Relaxed structures: SrSnO3

One point defect at a time was put into SrSnO3: O vacancy (site 1 of 3); H interstitial. The perfect cell has 30 atoms. Its lattice was held, and the atoms relaxed.

SrSnO3 (P21/m), relaxed in HSE06:
{"group": "P2_1/m", "cell": {"a": 6.26, "b": 4.088, "c": 6.952, "beta": 108.42}, "sites": [["O", "2e", 0.1889, 0.75, 0.6729], ["O", "2e", 0.2012, 0.25, 0.1259], ["O", "2e", 0.4737, 0.75, 0.3796], ["Sn", "2e", 0.4992, 0.75, 0.6832], ["Sr", "2e", 0.0001, 0.75, 0.2386]]}

SrSnO3 (P21/m), relaxed in PBEsol:
{"group": "P2_1/m", "cell": {"a": 6.207, "b": 4.105, "c": 6.804, "beta": 107.45}, "sites": [["O", "2e", 0.178, 0.75, 0.6671], ["O", "2e", 0.2018, 0.25, 0.121], ["O", "2e", 0.4745, 0.75, 0.3756], ["Sn", "2e", 0.4957, 0.75, 0.6877], ["Sr", "2e", 0.008, 0.75, 0.2433]]}

SrSnO3 (P21/m), relaxed in r2SCAN+rVV10:
{"group": "P2_1/m", "cell": {"a": 6.177, "b": 4.102, "c": 6.656, "beta": 105.66}, "sites": [["O", "2e", 0.1716, 0.75, 0.6632], ["O", "2e", 0.2141, 0.25, 0.1167], ["O", "2e", 0.4839, 0.75, 0.3749], ["Sn", "2e", 0.4901, 0.75, 0.6899], ["Sr", "2e", 0.0147, 0.75, 0.2452]]}

A neutral O vacancy (site 1 of 3) in SrSnO3 (P21/m), 30-atom cell, relaxed in HSE06:
29
Lattice="6.2578 -4.088 -0.1646 -4.2352 0 -6.4866 6.2578 8.176 -0.1646" pbc="T T T"
O 3.045 -3.042 -5.869
O 3.056 5.095 -5.857
O 3.022 1.016 -5.845
Sr 7.838 3.047 -5.27
Sr 1.545 -0.987 -5.212
Sr 1.561 3.054 -5.043
Sn 4.494 0.976 -4.59
O 6.422 0.989 -4.645
Sn 4.556 5.112 -4.641
O 6.487 5.14 -4.589
O 0.164 1.026 -4.37
Sn -1.776 1.066 -4.405
O 4.26 3.071 -4.228
O 4.203 7.15 -4.237
O 4.076 -1.023 -4.106
O 4.055 -3.107 -2.569
O 4.068 1.066 -2.592
O 4.13 5.102 -2.619
Sn 10.082 3.049 -2.367
O 8.152 3.017 -2.341
O 1.861 3.1 -2.244
Sn 3.784 3.068 -2.209
Sn 3.545 -0.999 -1.987
Sr 6.725 1.007 -1.78
Sr 6.716 4.958 -1.715
Sr 0.386 1.184 -1.589
O 5.296 -1.004 -1.053
O 5.402 7.128 -1.063
O 5.265 3.083 -0.96

A neutral O vacancy (site 1 of 3) in SrSnO3 (P21/m), 30-atom cell, relaxed in PBEsol:
29
Lattice="6.2059 -4.1045 -0.0978 -4.2676 0 -6.424 6.2059 8.2091 -0.0978" pbc="T T T"
O 2.968 -3.055 -5.773
O 2.947 1.021 -5.754
O 2.987 5.117 -5.764
Sr 1.505 -0.986 -5.081
Sr 7.757 3.055 -5.076
Sr 1.539 3.066 -4.926
Sn 4.431 0.975 -4.493
O 6.373 0.987 -4.477
Sn 4.505 5.133 -4.55
Sn -1.788 1.075 -4.372
O 6.447 5.16 -4.412
O 0.164 1.038 -4.268
O 4.152 7.182 -4.155
O 4.2 3.08 -4.144
O 3.983 -1.027 -4.005
O 3.959 -3.114 -2.455
O 3.982 1.066 -2.48
O 4.063 5.121 -2.512
O 8.011 3.018 -2.276
O 1.771 3.117 -2.218
Sn 9.954 3.059 -2.203
Sn 3.704 3.081 -2.107
Sn 3.45 -1.001 -1.866
Sr 6.613 1.011 -1.712
Sr 6.621 4.977 -1.657
Sr 0.33 1.192 -1.577
O 5.352 7.16 -0.976
O 5.224 -1.007 -0.949
O 5.209 3.094 -0.867

A neutral O vacancy (site 1 of 3) in SrSnO3 (P21/m), 30-atom cell, relaxed in r2SCAN:
29
Lattice="6.2404 -4.1041 -0.0897 -4.3001 0 -6.4509 6.2404 8.2082 -0.0897" pbc="T T T"
O 2.988 -3.053 -5.772
O 2.976 1.022 -5.759
O 3.008 5.113 -5.765
Sr 1.504 -0.988 -5.098
Sr 7.783 3.056 -5.075
Sr 1.535 3.065 -4.942
Sn 4.451 0.977 -4.496
O 6.387 0.987 -4.477
Sn 4.518 5.133 -4.55
Sn -1.805 1.072 -4.385
O 6.456 5.164 -4.412
O 0.143 1.034 -4.285
O 4.185 7.18 -4.155
O 4.24 3.081 -4.143
O 4.032 -1.027 -4.013
O 3.972 -3.119 -2.468
O 3.989 1.07 -2.493
O 4.06 5.122 -2.521
O 8.067 3.023 -2.278
O 1.798 3.113 -2.224
Sn 10.005 3.059 -2.203
Sn 3.727 3.082 -2.116
Sn 3.473 -1.001 -1.886
Sr 6.653 1.011 -1.709
Sr 6.661 4.987 -1.651
Sr 0.34 1.182 -1.581
O 5.233 -1.008 -0.959
O 5.354 7.158 -0.975
O 5.221 3.094 -0.873

A neutral O vacancy (site 1 of 3) in SrSnO3 (P21/m), 30-atom cell, relaxed in r2SCAN+rVV10:
29
Lattice="6.1773 -4.1024 0.0151 -4.3652 0 -6.4194 6.1773 8.2049 0.0151" pbc="T T T"
O 2.917 -3.05 -5.664
O 2.909 1.022 -5.654
O 2.942 5.108 -5.656
Sr 1.439 -0.984 -4.971
Sr 7.657 3.052 -4.85
Sr 1.482 3.063 -4.83
Sn 4.364 0.975 -4.371
Sn -1.831 1.074 -4.363
Sn 4.436 5.13 -4.424
O 6.296 0.985 -4.285
O 0.111 1.034 -4.196
O 6.366 5.162 -4.215
O 4.172 3.08 -4.021
O 4.118 7.177 -4.036
O 3.951 -1.026 -3.891
O 3.865 1.07 -2.374
O 3.946 5.12 -2.401
O 3.838 -3.119 -2.35
O 1.698 3.114 -2.175
O 7.902 3.014 -2.138
Sn 3.619 3.083 -1.998
Sn 9.833 3.055 -1.984
Sn 3.348 -0.999 -1.767
Sr 6.511 1.009 -1.587
Sr 0.272 1.176 -1.559
Sr 6.543 4.994 -1.534
O 5.238 7.159 -0.852
O 5.097 -1.011 -0.82
O 5.1 3.094 -0.743

A neutral H interstitial in SrSnO3 (P21/m), 30-atom cell, spin-polarized, relaxed in HSE06:
31
Lattice="6.2578 -4.088 -0.1646 -4.2352 0 -6.4866 6.2578 8.176 -0.1646" pbc="T T T"
O 3.082 -3.183 -5.864
O 2.989 5.097 -5.852
O 2.599 0.939 -5.634
Sr 7.83 2.995 -5.226
Sr 1.511 -1.354 -5.072
H 1.739 0.958 -5.143
Sr 1.425 3.269 -5.007
Sn 4.565 1.012 -4.753
O 6.399 4.933 -4.624
Sn 4.478 5.023 -4.624
Sn -1.668 0.938 -4.49
O 0.267 0.937 -4.453
O 4.305 -1.101 -4.282
O 6.514 1.103 -4.28
O 4.052 3.025 -4.24
O 4.293 7.074 -4.204
O 4.139 -3.138 -2.651
O 4.038 0.96 -2.695
O 4.069 5.044 -2.607
O 1.869 -1.147 -2.32
Sn 3.799 -1.076 -2.276
O 8.153 3.038 -2.28
Sn 10.068 3.002 -2.339
Sn 3.735 2.984 -2.194
O 1.814 3.018 -2.135
Sr 6.746 5.034 -1.76
Sr 6.693 0.99 -1.732
Sr 0.531 0.925 -1.632
O 5.22 -1.101 -0.971
O 5.215 3.011 -0.953
O 5.318 7.09 -0.977

A neutral H interstitial in SrSnO3 (P21/m), 30-atom cell, spin-polarized, relaxed in PBEsol:
31
Lattice="6.2059 -4.1045 -0.0978 -4.2676 0 -6.424 6.2059 8.2091 -0.0978" pbc="T T T"
O 3.028 -3.203 -5.778
O 2.93 5.119 -5.757
O 2.525 0.945 -5.557
H 1.623 0.962 -5.057
Sr 7.766 3.005 -5.025
Sr 1.513 -1.366 -4.944
Sr 1.403 3.289 -4.87
Sn 4.467 1.018 -4.644
Sn -1.657 0.937 -4.468
Sn 4.437 5.042 -4.53
O 6.368 4.945 -4.433
O 0.296 0.943 -4.344
O 4.244 -1.106 -4.194
O 6.421 1.118 -4.181
O 3.976 3.038 -4.145
O 4.254 7.103 -4.112
O 3.948 0.964 -2.573
O 4.085 -3.152 -2.545
O 4.007 5.066 -2.498
O 1.782 -1.163 -2.288
Sn 3.721 -1.091 -2.164
O 8.009 3.039 -2.217
Sn 9.94 3.013 -2.164
Sn 3.642 3.01 -2.079
O 1.706 3.052 -2.119
Sr 6.563 1.003 -1.651
Sr 6.632 5.051 -1.691
Sr 0.488 0.921 -1.627
O 5.158 -1.104 -0.859
O 5.262 7.122 -0.872
O 5.143 3.022 -0.84

A neutral H interstitial in SrSnO3 (P21/m), 30-atom cell, spin-polarized, relaxed in r2SCAN:
31
Lattice="6.2404 -4.1041 -0.0897 -4.3001 0 -6.4509 6.2404 8.2082 -0.0897" pbc="T T T"
O 3.04 -3.198 -5.776
O 2.947 5.117 -5.762
O 2.548 0.944 -5.539
Sr 1.481 -1.357 -4.959
H 1.684 0.962 -5.039
Sr 7.792 3.005 -5.03
Sr 1.386 3.278 -4.884
Sn 4.514 1.019 -4.673
Sn -1.686 0.941 -4.475
Sn 4.443 5.041 -4.533
O 6.368 4.943 -4.437
O 0.255 0.94 -4.349
O 4.283 -1.103 -4.199
O 4.016 3.036 -4.157
O 6.451 1.117 -4.148
O 4.28 7.101 -4.117
O 4.071 -3.148 -2.556
O 3.959 0.963 -2.602
O 4.001 5.063 -2.511
O 1.807 -1.155 -2.299
Sn 3.741 -1.08 -2.186
O 8.071 3.042 -2.21
Sn 9.995 3.013 -2.171
O 1.741 3.042 -2.126
Sn 3.672 2.998 -2.104
Sr 6.671 5.05 -1.687
Sr 0.487 0.925 -1.63
Sr 6.618 0.999 -1.633
O 5.164 -1.101 -0.872
O 5.157 3.017 -0.854
O 5.27 7.122 -0.882

A neutral H interstitial in SrSnO3 (P21/m), 30-atom cell, spin-polarized, relaxed in r2SCAN+rVV10:
31
Lattice="6.1773 -4.1024 0.0151 -4.3652 0 -6.4194 6.1773 8.2049 0.0151" pbc="T T T"
O 2.974 -3.197 -5.668
O 2.88 5.114 -5.654
O 2.476 0.943 -5.424
H 1.606 0.961 -4.919
Sr 1.422 -1.351 -4.846
Sr 7.68 3.002 -4.805
Sr 1.32 3.273 -4.764
Sn 4.423 1.023 -4.565
Sn -1.708 0.94 -4.453
Sn 4.362 5.036 -4.411
O 0.224 0.941 -4.251
O 6.28 4.935 -4.239
O 4.216 -1.101 -4.079
O 6.336 1.124 -3.986
O 3.935 3.034 -4.041
O 4.213 7.098 -3.993
O 3.835 0.964 -2.489
O 3.953 -3.146 -2.436
O 3.893 5.059 -2.392
O 1.707 -1.157 -2.249
Sn 3.634 -1.077 -2.073
O 7.91 3.031 -2.061
O 1.637 3.051 -2.073
Sn 3.565 2.997 -1.99
Sn 9.831 3.008 -1.946
Sr 0.422 0.922 -1.606
Sr 6.539 5.044 -1.563
Sr 6.475 1.003 -1.503
O 5.157 7.123 -0.751
O 5.032 -1.095 -0.734
O 5.034 3.008 -0.722
